Relaxed structures: CuSiP2

A uniaxial stress strained CuSiP2 along [100]. Positive strain is tensile. The atoms and the rest of the lattice relaxed, so that the only stress is the imposed one.

CuSiP2 (I-42d), relaxed in PBEsol (GPAW):
{"group": "I-42d", "cell": {"a": 5.244, "c": 10.262}, "sites": [["Cu", "4a", 0, 0, 0], ["P", "8d", 0.2465, 0.75, 0.125], ["Si", "4b", 0, 0, 0.5]]}

CuSiP2 (I-42d), relaxed in SG4 (VASP):
{"group": "I-42d", "cell": {"a": 5.221, "c": 10.203}, "sites": [["Cu", "4a", 0, 0, 0], ["P", "8d", 0.2469, 0.75, 0.125], ["Si", "4b", 0, 0, 0.5]]}

CuSiP2 (I-42d), -1.2% uniaxial strain along [100], relaxed in r2SCAN (VASP):
{"group": "I2_12_12_1", "cell": {"a": 5.195, "b": 5.317, "c": 10.24}, "sites": [["Cu", "4c", 0, 0.25, 0.6233], ["P", "4a", 0.2465, 0, 0.75], ["P", "4b", 0.25, 0.4977, 0], ["Si", "4c", 0, 0.25, 0.1262]]}

CuSiP2 (I-42d), -1.2% uniaxial strain along [100], relaxed in PBEsol (GPAW):
{"group": "I2_12_12_1", "cell": {"a": 5.181, "b": 5.31, "c": 10.256}, "sites": [["Cu", "4c", 0, 0.25, 0.6232], ["P", "4a", 0.2432, 0, 0.75], ["P", "4b", 0.25, 0.4998, 0.5], ["Si", "4c", 0, 0.25, 0.1263]]}

CuSiP2 (I-42d), -1.2% uniaxial strain along [100], relaxed in SG4 (VASP):
{"group": "I2_12_12_1", "cell": {"a": 5.158, "b": 5.296, "c": 10.187}, "sites": [["Cu", "4c", 0, 0.25, 0.6228], ["P", "4a", 0.2431, 0, 0.75], ["P", "4b", 0.25, 0.4993, 0], ["Si", "4c", 0, 0.25, 0.1266]]}

CuSiP2 (I-42d), -2.4% uniaxial strain along [100], relaxed in r2SCAN (VASP):
{"group": "I2_12_12_1", "cell": {"a": 5.132, "b": 5.365, "c": 10.256}, "sites": [["Cu", "4c", 0, 0.25, 0.622], ["P", "4a", 0.2439, 0, 0.75], ["P", "4b", 0.25, 0.4955, 0], ["Si", "4c", 0, 0.25, 0.1271]]}

CuSiP2 (I-42d), -2.4% uniaxial strain along [100], relaxed in PBEsol (GPAW):
{"group": "I2_12_12_1", "cell": {"a": 5.118, "b": 5.364, "c": 10.262}, "sites": [["Cu", "4c", 0, 0.25, 0.6216], ["P", "4a", 0.2402, 0, 0.75], ["P", "4b", 0.25, 0.4975, 0], ["Si", "4c", 0, 0.25, 0.1275]]}

CuSiP2 (I-42d), -2.4% uniaxial strain along [100], relaxed in SG4 (VASP):
{"group": "I2_12_12_1", "cell": {"a": 5.095, "b": 5.357, "c": 10.179}, "sites": [["Cu", "4c", 0, 0.25, 0.621], ["P", "4a", 0.2397, 0, 0.75], ["P", "4b", 0.25, 0.4961, 0], ["Si", "4c", 0, 0.25, 0.128]]}

CuSiP2 (I-42d), -3.6% uniaxial strain along [100], relaxed in r2SCAN (VASP):
{"group": "I2_12_12_1", "cell": {"a": 5.069, "b": 5.404, "c": 10.282}, "sites": [["Cu", "4c", 0, 0.25, 0.621], ["P", "4a", 0.2416, 0, 0.75], ["P", "4b", 0.25, 0.4937, 0], ["Si", "4c", 0, 0.25, 0.1279]]}

CuSiP2 (I-42d), -3.6% uniaxial strain along [100], relaxed in PBEsol (GPAW):
{"group": "I2_12_12_1", "cell": {"a": 5.055, "b": 5.407, "c": 10.279}, "sites": [["Cu", "4c", 0, 0.25, 0.6205], ["P", "4a", 0.2376, 0, 0.75], ["P", "4b", 0.25, 0.4954, 0], ["Si", "4c", 0, 0.25, 0.1284]]}

CuSiP2 (I-42d), -3.6% uniaxial strain along [100], relaxed in SG4 (VASP):
{"group": "I2_12_12_1", "cell": {"a": 5.033, "b": 5.401, "c": 10.196}, "sites": [["Cu", "4c", 0, 0.25, 0.6197], ["P", "4a", 0.237, 0, 0.75], ["P", "4b", 0.25, 0.4939, 0], ["Si", "4c", 0, 0.25, 0.129]]}

CuSiP2 (I-42d), -3.6% uniaxial strain along [100], other dimensions held, relaxed in r2SCAN (VASP):
{"group": "I2_12_12_1", "cell": {"a": 5.069, "b": 5.258, "c": 10.236}, "sites": [["Cu", "4c", 0, 0.25, 0.6223], ["P", "4a", 0.2428, 0, 0.75], ["P", "4b", 0.25, 0.4972, 0], ["Si", "4c", 0, 0.25, 0.127]]}

CuSiP2 (I-42d), -3.6% uniaxial strain along [100], other dimensions held, relaxed in PBEsol (GPAW):
{"group": "I2_12_12_1", "cell": {"a": 5.055, "b": 5.244, "c": 10.261}, "sites": [["Cu", "4c", 0, 0.25, 0.6222], ["P", "4a", 0.2398, 0, 0.75], ["P", "4b", 0.25, 0.4993, 0], ["Si", "4c", 0, 0.25, 0.1272]]}

CuSiP2 (I-42d), -3.6% uniaxial strain along [100], other dimensions held, relaxed in SG4 (VASP):
{"group": "I2_12_12_1", "cell": {"a": 5.033, "b": 5.221, "c": 10.205}, "sites": [["Cu", "4c", 0, 0.25, 0.6218], ["P", "4a", 0.2395, 0, 0.75], ["P", "4b", 0.25, 0.4985, 0], ["Si", "4c", 0, 0.25, 0.1275]]}
